Crystal record: MnCoAs6P2 (P-31c)

The starting structure is that of WNiP8 (P-31c), with Ni replaced by Co, the P on one of its sites replaced by As, and W replaced by Mn.

VASP relaxed the atoms and the lattice in PBE, with PBE PAW potentials (P, Mn_pv, Co, As), a 520 eV cutoff, Gaussian smearing of 0.1 eV and 5×5×3 k-points along the computed cell's own vectors. The spins are collinear and spin–orbit coupling is left out, so no moment has an orbital part. An atom's moment is the part within a sphere round it, so the atoms' moments needn't add up to the cell's. In a test, such moments on V to Ni lay typically 0.2 to 0.4 μB from measured ordered moments. In a test, a search of spin orders like the one below ended with antiparallel spins for three in four known antiferromagnets, and with parallel ones for seven in eight ferromagnets.

Computing times, on virtual CPUs of a shared Intel Xeon server
Method | k-points | Work | Runs | Total CPU time
PBE (VASP) | 5×5×3 | 1 cell of 20 atoms, relaxed | 4 | 52 min
A total includes any relaxation, mostly from another method's geometry, and further runs for band edges, spin states, other properties or references, whose cells and meshes can differ.

The PBE formation energy is against the pure elements, each relaxed by the same method, and has no fitted corrections. In a test on known compounds, such values lay typically 0.05 eV per atom from measured enthalpies, and over 0.18 in one case of ten. It doesn't show whether the crystal is stable against other compounds.

The crystal is trigonal, P-31c (No. 163), with a = 6.513 Å, c = 9.035 Å. These and the sites are of the conventional cell, and the computed one has 20 atoms.

Element | Site | Position | Spin moment in PBE (μB)
P | 4f | 1/3, 2/3, 0.0154 | 0.00
Mn | 2d | 2/3, 1/3, 1/4 | 0.96
Co | 2b | 0, 0, 0 | 0.24
As | 12i | 0.0292, 0.3171, 0.3560 | −0.01

Net spin moment of the 20-atom cell: PBE gives 2.19 μB
Formation energy: PBE gives −0.075 eV/atom
Volume: PBE gives 16.59 Å³ per atom

In PBE the state given has parallel spins, and no gap or one of under 0.1 eV. Its spins started with sizes of 4 μB on Mn and 2.5 μB on Co. The crystal was first relaxed from a start with parallel spins, and one other pattern of signs was then tried at that geometry. The first state is the one given. The other had no atom with a moment of 0.1 μB or more, with a net moment of 0.00 μB for this cell, and lay 32 meV per atom of Mn above it. An order that wasn't tried may lie lower. The relaxation kept the symmetry of the atoms and their starting spins. Any distortions of under 0.02 Å were then averaged out.